Relaxed structures: InGa4Sb5

Films of InGa4Sb5 were cut with (010) or (100) faces. Each has the bulk's composition, and bare surfaces. Indices refer to the conventional cell of the ordered crystal (Imm2). On the cubic axes of the simpler crystal in which Ga and In aren't told apart, (010) is of the type {110} and (100) is of the type {110}. The in-plane lattice was held at the bulk's, and all atoms relaxed.

InGa4Sb5 (Imm2), relaxed in HSE06 (VASP):
{"group": "Imm2", "cell": {"a": 4.395, "b": 21.989, "c": 6.215}, "sites": [["Ga", "4d", 0, 0.2025, 0.9987], ["Ga", "4d", 0, 0.3971, 0.0007], ["In", "2a", 0, 0, 0.0001], ["Sb", "2b", 0, 0.5, 0.776], ["Sb", "4d", 0, 0.1056, 0.7435], ["Sb", "4d", 0, 0.3, 0.7441]]}

The (010) surface of InGa4Sb5 (Imm2), 10.9 Å film, relaxed in HSE06 (VASP):
10
Lattice="6.2154 0 0 0 4.3952 0 0 0 21.8705" pbc="T T F"
Sb 1.505 0 6.308
Ga 2.789 2.198 7.033
Ga 0.15 0 8.616
Sb 4.855 2.198 8.636
Sb 1.492 0 10.935
In 3.217 2.198 10.935
Sb 4.855 2.198 13.234
Ga 0.15 0 13.254
Ga 2.789 2.198 14.837
Sb 1.505 0 15.563

The (010) surface of InGa4Sb5 (Imm2), 10.9 Å film, relaxed in PBEsol (VASP):
10
Lattice="6.1882 0 0 0 4.382 0 0 0 21.8705" pbc="T T F"
Sb 1.494 0 6.323
Ga 2.762 2.191 7.068
Ga 0.157 0 8.628
Sb 4.842 2.191 8.64
Sb 1.488 0 10.935
In 3.208 2.191 10.935
Ga 0.157 0 13.242
Sb 4.842 2.191 13.23
Ga 2.762 2.191 14.803
Sb 1.494 0 15.547

The (010) surface of InGa4Sb5 (Imm2), 10.9 Å film, relaxed in r2SCAN (VASP):
10
Lattice="6.2142 0 0 0 4.3971 0 0 0 21.8705" pbc="T T F"
Sb 1.506 0 6.299
Ga 2.789 2.199 7.016
Ga 0.151 0 8.61
Sb 4.853 2.199 8.622
Sb 1.487 0 10.935
In 3.218 2.199 10.935
Sb 4.853 2.199 13.249
Ga 0.151 0 13.261
Ga 2.789 2.199 14.855
Sb 1.506 0 15.571

The (100) surface of InGa4Sb5 (Imm2), 8.8 Å film, relaxed in HSE06 (VASP):
40
Lattice="6.2154 0 0 0 21.9903 0 0 0 19.5683" pbc="T T F"
Sb 4.524 0 6.124
Sb 4.752 8.627 6.15
Sb 4.752 13.363 6.15
Sb 4.723 4.35 6.266
Sb 4.723 17.64 6.266
In 3.418 10.995 6.906
Ga 3.423 6.523 7.034
Ga 3.423 15.468 7.034
Ga 3.398 2.2 7.068
Ga 3.398 19.79 7.068
Ga 6.034 8.74 8.494
Ga 6.034 13.251 8.494
In 6.002 0 8.559
Ga 6.063 4.433 8.586
Ga 6.063 17.557 8.586
Sb 1.249 10.995 8.669
Sb 1.435 2.292 8.823
Sb 1.422 6.601 8.752
Sb 1.422 15.39 8.752
Sb 1.435 19.699 8.823
Sb 4.542 8.703 10.745
Sb 4.542 13.287 10.745
Sb 4.53 4.395 10.816
Sb 4.53 17.596 10.816
Sb 4.357 0 10.899
Ga 2.956 6.562 10.982
In 2.895 10.995 11.009
Ga 2.956 15.428 10.982
Ga 2.926 2.256 11.075
Ga 2.926 19.735 11.075
Ga 0.315 4.473 12.534
Ga 0.29 8.795 12.501
Ga 0.29 13.195 12.501
Ga 0.315 17.518 12.534
In 0.31 0 12.662
Sb 1.615 6.645 13.303
Sb 1.615 15.345 13.303
Sb 1.644 2.368 13.419
Sb 1.416 10.995 13.445
Sb 1.644 19.622 13.419
